Crystal record: CrPtGa (P3m1)

This crystal was derived from CrIrGa (P3m1) by replacing Ir by Pt.

How was it computed?
Our DFT code relaxed the cell in r2SCAN, with our DFT code's soft PAW datasets, plane waves to 500 eV, Gaussian smearing of 0.1 eV. A copy was also relaxed with the hybrid HSE06 (our DFT code).

Computing times, on virtual CPUs of a shared AMD EPYC server
Method | k-points | One run
r2SCAN (our DFT code) | 10×10×7 | 1.9 min on 1 CPU
MS2 (VASP) | 10×10×7 | not given
r2SCAN+SOC (VASP) | 10×10×7 | not given
rMGGAC (VASP) | 10×10×7 | not given
HSE06 (our DFT code) | 8×8×6 | 64 s on 8 CPUs
PBEsol+DMFT (w2dynamics) | 12×12×8 | not given
One run is the wall time to compute the 6-atom cell from scratch, at fixed geometry with those k-points, plus any analysis of its bands, orbitals and charges, which differs between methods. DMFT's k-points and times are for primitive cells, which can have fewer atoms, and one run covers its bands and all the iterations of its loop.

A machine-learned potential finds that this structure, once disturbed, distorts and gains at least 52 meV per atom. r2SCAN tends to overstate a metal's moments. HSE06 tends to make a metal's bands too wide and its moments too large, so a GGA is often nearer to measurement. The density of states is a broadened average over interpolated bands, and can be 20% or more from the value at the Fermi level itself. Bulk CrPtGa was computed with parallel spins. At its relaxed geometry under PBEsol, one antiparallel start ends within 15 meV per magnetic atom, so the true order is left open. That test may not hold for r2SCAN, which finds much larger moments.

What does the calculation predict?
Property | Method and value
Formation energy (eV/atom) | r2SCAN gives −0.345, HSE06 gives −0.475
Spin moment per atom (μB) | r2SCAN gives 1.35, HSE06 gives 1.41
Volume per atom (Å³) | r2SCAN gives 15.01, HSE06 gives 15.17
Density of states at E_F (states/eV per atom) | r2SCAN gives 0.37, HSE06 gives 0.20

It has no band gap in r2SCAN, and the states at the Fermi level are mainly Cr d and Pt d. It has none in HSE06 either. LDA in the program VASP disagrees on the density of states at E_F, giving 0.76 states/eV per atom. Local-orbital LDA in the program SIESTA disagrees on the density of states at E_F, giving 0.63 states/eV per atom. Dynamical mean-field theory (PBEsol+DMFT in w2dynamics; U = 4.5 eV and J = 0.7 eV on Cr d) describes the paramagnet at 600 K. Such results depend on U and J. The paramagnet is a bad metal, in which d electrons of Cr scatter too strongly to form quasiparticles, so it has no mass enhancement. It has unscreened d moments of up to 4.1 μB.

What is known of its stability?
At 0 K, PBEsol in our DFT code finds it unstable against strain, though HSE06 finds no imaginary vibration at the zone centre.

Where are the atoms?
Trigonal, P3m1 (No. 156), with a = 4.373 Å, c = 5.436 Å
Cr 1a (0, 0, 0.976), 1b (1/3, 2/3, 0.228)
Ga 1b (1/3, 2/3, 0.722), 1c (2/3, 1/3, 0.301)
Pt 1a (0, 0, 0.467), 1c (2/3, 1/3, 0.799)